Relaxed structures: Cu3Si

In Cu3Si, one Si atom in 8 was replaced by Zn, In or Bi. All runs used one cell of 32 atoms, in which the atoms and the lattice relaxed.

Cu3Si (C2/m), relaxed in r2SCAN:
{"group": "C2/m", "cell": {"a": 5.084, "b": 5.089, "c": 7.612, "beta": 109.44}, "sites": [["Cu", "4e", 0.25, 0.25, 0], ["Cu", "4h", 0, 0.25, 0.5], ["Cu", "4i", 0.1235, 0, 0.247], ["Si", "4i", 0.1266, 0.5, 0.2531]]}

Cu3Si (C2/m), relaxed in PBEsol:
{"group": "C2/m", "cell": {"a": 5.071, "b": 5.074, "c": 7.6, "beta": 109.42}, "sites": [["Cu", "4e", 0.25, 0.25, 0], ["Cu", "4h", 0, 0.25, 0.5], ["Cu", "4i", 0.1236, 0, 0.2472], ["Si", "4i", 0.1265, 0.5, 0.2529]]}

Cu3Si (C2/m), relaxed in r2SCAN+D3(BJ):
{"group": "C2/m", "cell": {"a": 5.044, "b": 5.048, "c": 7.557, "beta": 109.44}, "sites": [["Cu", "4e", 0.25, 0.25, 0], ["Cu", "4h", 0, 0.25, 0.5], ["Cu", "4i", 0.1236, 0, 0.2472], ["Si", "4i", 0.1265, 0.5, 0.2528]]}

Cu3Si (C2/m), relaxed in HSE06:
{"group": "C2/m", "cell": {"a": 5.143, "b": 5.149, "c": 7.675, "beta": 109.47}, "sites": [["Cu", "4e", 0.25, 0.25, 0], ["Cu", "4h", 0, 0.2499, 0.5], ["Cu", "4i", 0.1233, 0, 0.2469], ["Si", "4i", 0.1263, 0.5, 0.2528]]}

Cu3Si (C2/m), relaxed in HSE12s:
{"group": "C2/m", "cell": {"a": 5.162, "b": 5.167, "c": 7.698, "beta": 109.49}, "sites": [["Cu", "4e", 0.25, 0.25, 0], ["Cu", "4h", 0, 0.2499, 0.5], ["Cu", "4i", 0.1233, 0, 0.247], ["Si", "4i", 0.1264, 0.5, 0.2529]]}

Zn substituting for Si in Cu3Si (C2/m), 1 in 8, relaxed in r2SCAN:
32
Lattice="-0.0056 -7.2017 -0.0032 7.2017 0.0056 0.0032 -1.7986 -1.7986 7.1727" pbc="T T T"
Cu 1.793 -7.194 0.005
Cu 5.398 -7.172 -0.001
Cu 0.002 -5.403 0.005
Cu 3.59 -5.396 0.027
Cu 1.8 -3.606 0.027
Cu 5.396 -3.62 0.017
Cu 0.024 -1.798 -0.001
Cu 3.576 -1.8 0.017
Cu -0.002 -7.198 1.759
Cu 3.593 -7.197 1.761
Si 1.794 -5.402 1.828
Si 5.401 -5.398 1.829
Cu -0.001 -3.603 1.761
Cu 3.597 -3.599 1.812
Si 1.798 -1.795 1.829
Si 5.404 -1.793 1.766
Cu 1.791 -7.197 3.578
Cu 5.404 -7.198 3.559
Cu -0.001 -5.405 3.578
Cu 3.597 -5.426 3.585
Cu 1.77 -3.599 3.585
Cu 5.426 -3.593 3.571
Cu -0.002 -1.793 3.559
Cu 3.604 -1.77 3.571
Si -0.004 -7.2 5.35
Si 3.599 -7.196 5.355
Cu 1.769 -5.427 5.414
Cu 5.429 -5.424 5.407
Si 0 -3.598 5.355
Zn 3.601 -3.595 5.355
Cu 1.773 -1.767 5.407
Cu 5.432 -1.764 5.395

Zn substituting for Si in Cu3Si (C2/m), 1 in 8, relaxed in PBEsol:
32
Lattice="-0.0056 -7.1787 -0.0039 7.1787 0.0056 0.0039 -1.7922 -1.7922 7.1588" pbc="T T T"
Cu 1.787 -7.172 0.004
Cu 0.001 -5.386 0.004
Cu 3.579 -5.379 0.025
Cu 1.794 -3.594 0.025
Cu 5.379 -3.606 0.015
Cu 3.567 -1.794 0.015
Cu -0.002 -7.176 1.756
Cu 3.582 -7.174 1.76
Si 1.789 -5.384 1.823
Si 5.384 -5.38 1.822
Cu -0.001 -3.591 1.76
Cu 3.586 -3.587 1.807
Si 1.793 -1.789 1.822
Si 5.386 -1.787 1.767
Cu 1.785 -7.174 3.57
Cu 5.386 -7.175 3.554
Cu -0.001 -5.388 3.57
Cu 3.586 -5.407 3.578
Cu 1.766 -3.587 3.578
Cu 5.408 -3.581 3.567
Cu -0.002 -1.787 3.554
Cu 3.592 -1.765 3.567
Si -0.004 -7.177 5.342
Si 3.587 -7.173 5.347
Si 0 -3.586 5.347
Zn 3.59 -3.583 5.345
Cu 1.766 -5.407 5.402
Cu 5.411 -5.404 5.395
Cu 1.769 -1.762 5.395
Cu 5.413 -1.76 5.385
Cu 3.588 -8.944 7.157
Cu -1.771 -3.585 7.157

Zn substituting for Si in Cu3Si (C2/m), 1 in 8, relaxed in HSE06:
32
Lattice="-0.0063 -7.279 -0.0023 7.279 0.0063 0.0023 -1.8191 -1.8191 7.2476" pbc="T T T"
Cu 1.811 -7.269 0.007
Cu 0.003 -5.462 0.007
Cu 3.626 -5.454 0.036
Cu 5.453 -3.667 0.02
Cu 1.819 -3.647 0.036
Cu 3.606 -1.82 0.02
Cu -0.002 -7.274 1.778
Cu 3.63 -7.274 1.777
Si 1.808 -5.464 1.846
Cu -0.002 -3.643 1.777
Cu 3.635 -3.638 1.837
Si 5.465 -1.807 1.759
Si 5.462 -5.457 1.856
Si 1.816 -1.811 1.856
Cu 1.809 -7.274 3.616
Cu 5.461 -7.275 3.588
Cu -0.001 -5.464 3.616
Cu 3.633 -5.49 3.623
Cu 1.783 -3.64 3.623
Cu 5.488 -3.631 3.605
Cu -0.003 -1.811 3.588
Cu 3.642 -1.784 3.605
Si -0.007 -7.28 5.402
Si 3.637 -7.274 5.412
Si -0.001 -3.636 5.412
Zn 3.638 -3.634 5.413
Cu 5.497 -1.776 5.447
Cu 1.778 -5.494 5.475
Cu 5.494 -5.489 5.465
Cu 1.784 -1.779 5.465
Cu 3.637 -9.059 7.246
Cu -1.786 -3.636 7.246

In substituting for Si in Cu3Si (C2/m), 1 in 8, relaxed in r2SCAN:
32
Lattice="-0.0048 -7.2577 -0.0033 7.2577 0.0048 0.0033 -1.8123 -1.8123 7.2112" pbc="T T T"
Cu 1.807 -7.24 0.014
Cu 5.444 -7.18 0.035
Cu 0.013 -5.446 0.014
Cu 3.609 -5.435 0.039
Cu 1.818 -3.644 0.039
Cu 0.073 -1.809 0.035
Cu 5.432 -3.695 0.059
Cu 3.558 -1.821 0.059
Cu 0 -7.253 1.774
Cu 3.621 -7.251 1.758
Si 1.801 -5.452 1.826
Si 5.45 -5.446 1.847
Cu 0.002 -3.632 1.758
Cu 3.621 -3.632 1.834
Si 1.807 -1.803 1.847
Si 5.451 -1.802 1.773
Cu 5.515 -3.617 3.545
Cu 3.636 -1.738 3.545
Cu 1.797 -7.255 3.588
Cu 5.455 -7.255 3.574
Cu -0.002 -5.456 3.588
Cu 3.623 -5.516 3.559
Cu 1.737 -3.63 3.559
Cu -0.002 -1.798 3.574
Si -0.004 -7.257 5.377
Si 3.627 -7.252 5.382
Cu 1.744 -5.509 5.443
Cu 5.512 -5.504 5.442
Si 0.001 -3.626 5.382
In 3.628 -3.624 5.387
Cu 1.749 -1.741 5.442
Cu 5.512 -1.74 5.425

In substituting for Si in Cu3Si (C2/m), 1 in 8, relaxed in PBEsol:
32
Lattice="-0.0052 -7.2349 -0.0037 7.2349 0.0052 0.0037 -1.8063 -1.8063 7.1971" pbc="T T T"
Cu 1.801 -7.218 0.013
Cu 5.426 -7.16 0.034
Cu 0.012 -5.428 0.013
Cu 3.598 -5.418 0.037
Cu 1.811 -3.632 0.037
Cu 0.069 -1.804 0.034
Cu 5.415 -3.68 0.057
Cu 3.55 -1.814 0.057
Cu -0.001 -7.23 1.771
Cu 3.61 -7.228 1.757
Si 1.796 -5.434 1.822
Si 5.432 -5.428 1.841
Cu 0.001 -3.62 1.757
Cu 3.61 -3.62 1.829
Si 1.802 -1.797 1.841
Si 5.433 -1.796 1.775
Cu 5.495 -3.606 3.542
Cu 3.624 -1.735 3.542
Cu 1.791 -7.232 3.581
Cu 5.437 -7.232 3.569
Cu 3.612 -5.495 3.553
Cu -0.002 -5.438 3.581
Cu 1.734 -3.618 3.553
Cu -0.002 -1.792 3.569
Si -0.004 -7.233 5.369
Si 3.616 -7.228 5.374
Cu 1.741 -5.489 5.43
Cu 5.492 -5.484 5.429
Si 0.002 -3.614 5.374
In 3.617 -3.613 5.376
Cu 1.746 -1.738 5.429
Cu 5.493 -1.737 5.415

In substituting for Si in Cu3Si (C2/m), 1 in 8, relaxed in HSE06:
32
Lattice="-0.0056 -7.3401 -0.0029 7.3401 0.0056 0.0029 -1.8335 -1.8335 7.2709" pbc="T T T"
Cu 1.827 -7.322 0.015
Cu 5.505 -7.258 0.033
Cu 0.013 -5.508 0.015
Cu 3.649 -5.497 0.044
Cu 1.838 -3.686 0.044
Cu 0.076 -1.83 0.033
Cu 5.494 -3.738 0.059
Cu 3.597 -1.84 0.059
Cu 0 -7.334 1.787
Cu 3.66 -7.333 1.772
Si 1.818 -5.517 1.84
Cu 0.002 -3.674 1.772
Si 5.515 -1.82 1.775
Si 5.515 -5.509 1.865
Cu 3.661 -3.674 1.851
Si 1.825 -1.82 1.865
Cu 1.816 -7.337 3.618
Cu 5.516 -7.336 3.597
Cu 3.663 -5.579 3.593
Cu -0.003 -5.518 3.618
Cu 1.755 -3.671 3.593
Cu 5.576 -3.659 3.575
Cu -0.001 -1.818 3.597
Cu 3.676 -1.758 3.575
Si -0.006 -7.341 5.418
Si 3.668 -7.334 5.429
Si 0.001 -3.667 5.429
In 3.67 -3.664 5.434
Cu 1.761 -5.573 5.491
Cu 5.575 -5.567 5.49
Cu 1.767 -1.76 5.49
Cu 5.576 -1.758 5.467

Bi substituting for Si in Cu3Si (C2/m), 1 in 8, relaxed in r2SCAN:
32
Lattice="-0.0148 -7.3199 -0.0037 7.3199 0.0148 0.0037 -1.8299 -1.8299 7.2581" pbc="T T T"
Cu 1.815 -7.284 0.026
Cu 0.021 -5.49 0.026
Cu 3.614 -5.477 0.041
Cu 1.828 -3.691 0.041
Cu 5.487 -7.169 0.073
Cu 5.464 -3.782 0.098
Cu 0.137 -1.818 0.073
Cu 3.524 -1.842 0.098
Cu -0.01 -7.315 1.791
Cu 3.649 -7.312 1.753
Si 1.812 -5.493 1.829
Cu -0.006 -3.657 1.753
Si 5.499 -1.806 1.79
Si 5.485 -5.484 1.883
Cu 3.645 -3.66 1.85
Si 1.821 -1.82 1.883
Cu 3.64 -5.593 3.542
Cu 1.712 -3.665 3.542
Cu 5.592 -3.629 3.534
Cu 3.676 -1.713 3.534
Cu 1.799 -7.317 3.597
Cu 5.499 -7.308 3.597
Cu -0.012 -5.506 3.597
Cu -0.003 -1.806 3.597
Si -0.013 -7.318 5.396
Si 3.647 -7.309 5.405
Si -0.004 -3.658 5.405
Bi 3.652 -3.653 5.438
Cu 1.712 -5.593 5.469
Cu 5.588 -5.578 5.479
Cu 1.727 -1.717 5.479
Cu 5.594 -1.711 5.469

Bi substituting for Si in Cu3Si (C2/m), 1 in 8, relaxed in PBEsol:
32
Lattice="-0.0145 -7.2921 -0.0029 7.2921 0.0145 0.0029 -1.8238 -1.8238 7.2409" pbc="T T T"
Cu 1.808 -7.258 0.025
Cu 0.02 -5.469 0.025
Cu 3.601 -5.457 0.039
Cu 1.821 -3.677 0.039
Cu 5.466 -7.146 0.072
Cu 5.443 -3.764 0.096
Cu 0.132 -1.812 0.072
Cu 3.514 -1.835 0.096
Cu -0.009 -7.287 1.788
Cu 3.634 -7.284 1.752
Si 1.806 -5.472 1.824
Cu -0.006 -3.644 1.752
Cu 3.63 -3.647 1.848
Si 5.478 -1.8 1.781
Si 5.464 -5.463 1.875
Si 1.814 -1.813 1.875
Cu 3.628 -5.569 3.537
Cu 1.708 -3.65 3.537
Cu 5.567 -3.616 3.529
Cu 3.662 -1.711 3.529
Cu 1.792 -7.29 3.589
Cu 5.478 -7.281 3.588
Cu -0.012 -5.485 3.589
Cu -0.004 -1.8 3.588
Si -0.014 -7.291 5.388
Si 3.633 -7.282 5.396
Si -0.004 -3.645 5.396
Bi 3.638 -3.64 5.428
Cu 1.708 -5.569 5.455
Cu 5.563 -5.555 5.463
Cu 1.722 -1.715 5.463
Cu 5.57 -1.708 5.453

Bi substituting for Si in Cu3Si (C2/m), 1 in 8, relaxed in r2SCAN+D3(BJ):
32
Lattice="-0.0112 -7.2623 -0.0031 7.2623 0.0112 0.0031 -1.8153 -1.8153 7.2008" pbc="T T T"
Cu 1.803 -7.231 0.023
Cu 0.02 -5.448 0.023
Cu 3.592 -5.436 0.037
Cu 1.815 -3.659 0.037
Cu 5.446 -7.124 0.073
Cu 5.425 -3.746 0.094
Cu 0.127 -1.805 0.073
Cu 3.505 -1.827 0.094
Cu 3.62 -7.254 1.742
Cu -0.003 -3.631 1.742
Cu -0.005 -7.256 1.78
Si 1.801 -5.45 1.813
Cu 3.617 -3.634 1.834
Si 5.456 -1.795 1.777
Si 5.444 -5.445 1.864
Si 1.807 -1.807 1.864
Cu 3.616 -5.547 3.518
Cu 1.705 -3.635 3.518
Cu 5.545 -3.606 3.508
Cu 3.646 -1.706 3.508
Cu 1.789 -7.26 3.572
Cu 5.457 -7.254 3.57
Cu -0.009 -5.462 3.572
Cu -0.003 -1.794 3.57
Si -0.01 -7.261 5.359
Si 3.622 -7.254 5.366
Cu 1.707 -5.544 5.426
Cu 5.541 -5.533 5.433
Si -0.003 -3.629 5.366
Bi 3.626 -3.626 5.395
Cu 1.718 -1.71 5.433
Cu 5.546 -1.705 5.422

Bi substituting for Si in Cu3Si (C2/m), 1 in 8, relaxed in HSE06:
32
Lattice="-0.0178 -7.3906 -0.0014 7.3906 0.0178 0.0014 -1.8507 -1.8507 7.3419" pbc="T T T"
Cu 1.828 -7.356 0.027
Cu 0.017 -5.544 0.027
Cu 3.648 -5.53 0.041
Cu 1.843 -3.724 0.041
Cu 5.535 -7.245 0.074
Cu 5.517 -3.81 0.093
Cu 3.563 -1.855 0.093
Cu 0.128 -1.838 0.074
Cu -0.014 -7.386 1.814
Cu 3.678 -7.381 1.779
Si 1.828 -5.545 1.849
Cu -0.008 -3.695 1.779
Si 5.551 -1.822 1.814
Si 5.537 -5.535 1.904
Cu 3.678 -3.694 1.866
Si 1.837 -1.836 1.904
Cu 1.813 -7.388 3.639
Cu 5.548 -7.377 3.637
Cu -0.015 -5.56 3.639
Cu 3.674 -5.639 3.589
Cu 1.734 -3.699 3.589
Cu 5.638 -3.666 3.579
Cu -0.004 -1.825 3.637
Cu 3.707 -1.735 3.579
Si -0.018 -7.391 5.454
Si 3.677 -7.381 5.466
Cu 1.729 -5.644 5.533
Cu 5.634 -5.629 5.541
Si -0.008 -3.696 5.466
Bi 3.684 -3.689 5.503
Cu 1.744 -1.738 5.541
Cu 5.643 -1.729 5.528

Bi substituting for Si in Cu3Si (C2/m), 1 in 8, relaxed in HSE12s:
32
Lattice="-0.0161 -7.406 -0.0001 7.406 0.0161 0.0001 -1.8554 -1.8554 7.3759" pbc="T T T"
Cu 1.833 -7.373 0.026
Cu 0.017 -5.557 0.026
Cu 3.659 -5.543 0.039
Cu 1.847 -3.731 0.039
Cu 5.547 -7.268 0.077
Cu 5.532 -3.814 0.094
Cu 3.576 -1.858 0.094
Cu 0.122 -1.843 0.077
Cu -0.009 -7.399 1.823
Cu 3.683 -7.394 1.79
Cu -0.004 -3.707 1.79
Si 5.563 -1.827 1.821
Si 1.832 -5.558 1.859
Si 5.552 -5.55 1.91
Cu 3.684 -3.706 1.871
Si 1.84 -1.838 1.91
Cu 3.683 -5.651 3.607
Cu 1.739 -3.707 3.607
Cu 5.648 -3.676 3.593
Cu 3.714 -1.742 3.593
Cu 1.818 -7.404 3.661
Cu 5.561 -7.395 3.654
Cu -0.014 -5.572 3.661
Cu -0.005 -1.829 3.654
Si -0.017 -7.407 5.48
Si 3.685 -7.399 5.493
Si -0.009 -3.705 5.493
Bi 3.693 -3.697 5.527
Cu 1.735 -5.655 5.56
Cu 5.644 -5.642 5.566
Cu 1.748 -1.746 5.566
Cu 5.653 -1.737 5.552
